Relaxed structures: Ag3Hg

In Ag3Hg, every Hg atom was replaced by Zn, Cd or In. Each began in the structure of Ag3Hg, and the atoms and the lattice relaxed within its symmetry.

Ag3Hg (Pm-3m), relaxed in PBEsol (VASP):
{"group": "Pm-3m", "cell": {"a": 4.132}, "sites": [["Ag", "3c", 0, 0.5, 0.5], ["Hg", "1a", 0, 0, 0]]}

Ag3Hg (Pm-3m), relaxed in vdW-DF3-opt2 (Quantum ESPRESSO):
{"group": "Pm-3m", "cell": {"a": 4.176}, "sites": [["Ag", "3c", 0, 0.5, 0.5], ["Hg", "1a", 0, 0, 0]]}

Ag3Hg (Pm-3m), relaxed in HSE06 (VASP):
{"group": "Pm-3m", "cell": {"a": 4.209}, "sites": [["Ag", "3c", 0, 0.5, 0.5], ["Hg", "1a", 0, 0, 0]]}

Ag3Zn (Pm-3m), relaxed in LDA (GPAW):
{"group": "Pm-3m", "cell": {"a": 3.947}, "sites": [["Ag", "3c", 0, 0.5, 0.5], ["Zn", "1a", 0, 0, 0]]}

Ag3Cd (Pm-3m), relaxed in LDA (GPAW):
{"group": "Pm-3m", "cell": {"a": 4.052}, "sites": [["Ag", "3c", 0, 0.5, 0.5], ["Cd", "1a", 0, 0, 0]]}

Ag3In (Pm-3m), relaxed in vdW-DF3-opt2 (Quantum ESPRESSO):
{"group": "Pm-3m", "cell": {"a": 4.185}, "sites": [["Ag", "3c", 0, 0.5, 0.5], ["In", "1a", 0, 0, 0]]}

Ag3Zn (Pm-3m), held on the lattice of Ag3Hg, relaxed in PBEsol (VASP):
{"group": "Pm-3m", "cell": {"a": 4.132}, "sites": [["Ag", "3c", 0, 0.5, 0.5], ["Zn", "1a", 0, 0, 0]]}

Ag3Zn (Pm-3m), held on the lattice of Ag3Hg, relaxed in LDA (GPAW):
{"group": "Pm-3m", "cell": {"a": 4.079}, "sites": [["Ag", "3c", 0, 0.5, 0.5], ["Zn", "1a", 0, 0, 0]]}

Ag3Zn (Pm-3m), held on the lattice of Ag3Hg, relaxed in HSE06 (VASP):
{"group": "Pm-3m", "cell": {"a": 4.209}, "sites": [["Ag", "3c", 0, 0.5, 0.5], ["Zn", "1a", 0, 0, 0]]}
